Relaxed structures: SrZnSb2

Films of SrZnSb2 were cut with (001) or (010) faces. Each has the bulk's composition, and bare surfaces. The in-plane lattice was held at the bulk's, and all atoms relaxed.

SrZnSb2 (Pnma), relaxed in r2SCAN (VASP):
{"group": "Pnma", "cell": {"a": 23.109, "b": 4.395, "c": 4.437}, "sites": [["Sb", "4c", 0.0012, 0.25, 0.7211], ["Sb", "4c", 0.1782, 0.75, 0.7306], ["Sr", "4c", 0.1149, 0.25, 0.2308], ["Zn", "4c", 0.2499, 0.25, 0.7301]]}

SrZnSb2 (Pnma), relaxed in PBEsol (VASP):
{"group": "Pnma", "cell": {"a": 22.369, "b": 4.369, "c": 4.386}, "sites": [["Sb", "4c", 0.0009, 0.25, 0.7264], ["Sb", "4c", 0.1754, 0.75, 0.7352], ["Sr", "4c", 0.1174, 0.25, 0.2356], ["Zn", "4c", 0.25, 0.25, 0.7347]]}

The (001) surface of SrZnSb2 (Pnma), 11.0 Å film, relaxed in r2SCAN (VASP):
40
Lattice="23.1101 0 0 0 4.3944 0 0 0 21.9784" pbc="T T F"
Sb 6.98 1.099 6.368
Sb 18.502 1.099 6.35
Sb 0.337 3.296 6.599
Sb 11.864 3.296 6.618
Sr 2.938 1.099 6.778
Sr 14.469 1.099 6.773
Zn 5.769 3.296 7.005
Zn 17.295 3.296 6.999
Sr 20.475 3.296 8.448
Sr 8.918 3.296 8.496
Sb 11.509 1.099 8.648
Sb 23.064 1.099 8.632
Zn 5.874 1.099 8.905
Zn 17.403 1.099 8.89
Sb 4.032 3.296 9.022
Sb 15.559 3.296 9.014
Sr 2.459 1.099 10.983
Sb 7.623 1.099 11.009
Sr 14.014 1.099 10.995
Sb 19.179 1.099 10.969
Zn 5.97 3.296 11.011
Sb 11.368 3.296 11.008
Zn 17.526 3.296 10.967
Sb 22.923 3.296 10.97
Sb 4.004 3.296 12.965
Sb 15.587 3.296 12.956
Zn 5.848 1.099 13.088
Zn 17.429 1.099 13.073
Sb 11.509 1.099 13.347
Sb 23.064 1.099 13.33
Sr 8.92 3.296 13.53
Sr 20.473 3.296 13.482
Zn 5.74 3.296 14.979
Zn 17.324 3.296 14.974
Sr 2.914 1.099 15.206
Sr 14.493 1.099 15.2
Sb 0.309 3.296 15.361
Sb 11.892 3.296 15.379
Sb 6.947 1.099 15.628
Sb 18.535 1.099 15.61

The (001) surface of SrZnSb2 (Pnma), 11.0 Å film, relaxed in PBEsol (VASP):
40
Lattice="22.3687 0 0 0 4.3689 0 0 0 21.9784" pbc="T T F"
Sb 6.727 1.092 6.382
Sb 17.911 1.092 6.378
Sb 0.338 3.277 6.618
Sb 11.519 3.277 6.617
Sr 2.919 1.092 6.766
Sr 14.101 1.092 6.766
Zn 5.523 3.277 7.046
Zn 16.708 3.277 7.042
Sr 8.592 3.277 8.474
Sr 19.776 3.277 8.469
Sb 11.148 1.092 8.634
Sb 22.332 1.092 8.635
Zn 5.666 1.092 8.963
Zn 16.851 1.092 8.959
Sb 3.818 3.277 9.065
Sb 15.004 3.277 9.063
Sr 2.376 1.092 10.99
Sb 7.517 1.092 10.991
Sr 13.561 1.092 10.988
Sb 18.702 1.092 10.987
Zn 5.826 3.277 10.989
Sb 10.942 3.277 10.991
Zn 17.01 3.277 10.989
Sb 22.127 3.277 10.988
Sb 3.82 3.277 12.915
Sb 15.002 3.277 12.913
Zn 5.667 1.092 13.02
Zn 16.85 1.092 13.015
Sb 11.148 1.092 13.343
Sb 22.333 1.092 13.344
Sr 8.592 3.277 13.509
Sr 19.776 3.277 13.505
Zn 5.523 3.277 14.936
Zn 16.707 3.277 14.933
Sr 2.917 1.092 15.213
Sr 14.103 1.092 15.212
Sb 0.334 3.277 15.361
Sb 11.522 3.277 15.361
Sb 6.726 1.092 15.601
Sb 17.911 1.092 15.596

The (010) surface of SrZnSb2 (Pnma), 10.9 Å film, relaxed in r2SCAN (VASP):
40
Lattice="4.436 0 0 0 23.1101 0 0 0 21.7377" pbc="T T F"
Sb 3.353 4.6 6.243
Sb 3.301 16.156 6.243
Sb 1.111 11.209 6.593
Sb 1.107 22.764 6.593
Sr 3.335 8.605 6.684
Sr 3.319 20.16 6.684
Zn 1.137 5.8 6.863
Zn 1.081 17.355 6.863
Sr 1.121 2.656 8.392
Sr 1.097 14.211 8.392
Sb 3.333 0.077 8.57
Sb 3.321 11.632 8.57
Zn 3.35 5.706 8.77
Zn 3.304 17.261 8.77
Sb 1.118 7.526 8.896
Sb 1.1 19.081 8.896
Sb 1.107 0.129 10.869
Sb 3.344 3.958 10.869
Zn 1.13 5.588 10.869
Sr 3.333 9.054 10.869
Sb 1.111 11.684 10.869
Sb 3.31 15.513 10.869
Zn 1.088 17.143 10.869
Sr 3.321 20.609 10.869
Sb 1.118 7.526 12.842
Sb 1.1 19.081 12.842
Zn 3.35 5.706 12.968
Zn 3.304 17.261 12.968
Sb 3.333 0.077 13.168
Sb 3.321 11.632 13.168
Sr 1.121 2.656 13.346
Sr 1.097 14.211 13.346
Zn 1.137 5.8 14.875
Zn 1.081 17.355 14.875
Sr 3.335 8.605 15.053
Sb 1.111 11.209 15.144
Sr 3.319 20.16 15.053
Sb 1.107 22.764 15.144
Sb 3.353 4.6 15.495
Sb 3.301 16.156 15.495

The (010) surface of SrZnSb2 (Pnma), 10.9 Å film, relaxed in PBEsol (VASP):
40
Lattice="4.3858 0 0 0 22.3687 0 0 0 21.7377" pbc="T T F"
Sb 3.289 4.465 6.264
Sb 3.29 15.649 6.264
Sb 1.097 10.838 6.508
Sb 1.095 22.022 6.508
Sr 3.29 8.261 6.657
Sr 3.288 19.445 6.657
Zn 1.096 5.664 6.922
Zn 1.097 16.849 6.922
Sr 1.095 2.592 8.348
Sr 1.098 13.776 8.348
Sb 3.288 0.038 8.516
Sb 3.29 11.223 8.516
Zn 3.29 5.514 8.845
Zn 3.289 16.699 8.845
Sb 1.098 7.36 8.951
Sb 1.095 18.544 8.951
Sb 1.095 0.245 10.869
Sb 3.288 3.659 10.869
Zn 1.095 5.346 10.869
Sr 3.291 8.811 10.869
Sb 1.098 11.429 10.869
Sb 3.291 14.843 10.869
Zn 1.098 16.531 10.869
Sr 3.288 19.995 10.869
Sb 1.098 7.36 12.786
Sb 1.095 18.544 12.786
Zn 3.29 5.514 12.892
Zn 3.289 16.699 12.892
Sb 3.288 0.038 13.222
Sb 3.29 11.223 13.222
Sr 1.095 2.592 13.39
Sr 1.098 13.776 13.39
Zn 1.096 5.664 14.815
Zn 1.097 16.849 14.815
Sr 3.29 8.261 15.081
Sr 3.288 19.445 15.081
Sb 1.097 10.838 15.229
Sb 1.095 22.022 15.229
Sb 3.289 4.465 15.474
Sb 3.29 15.649 15.474
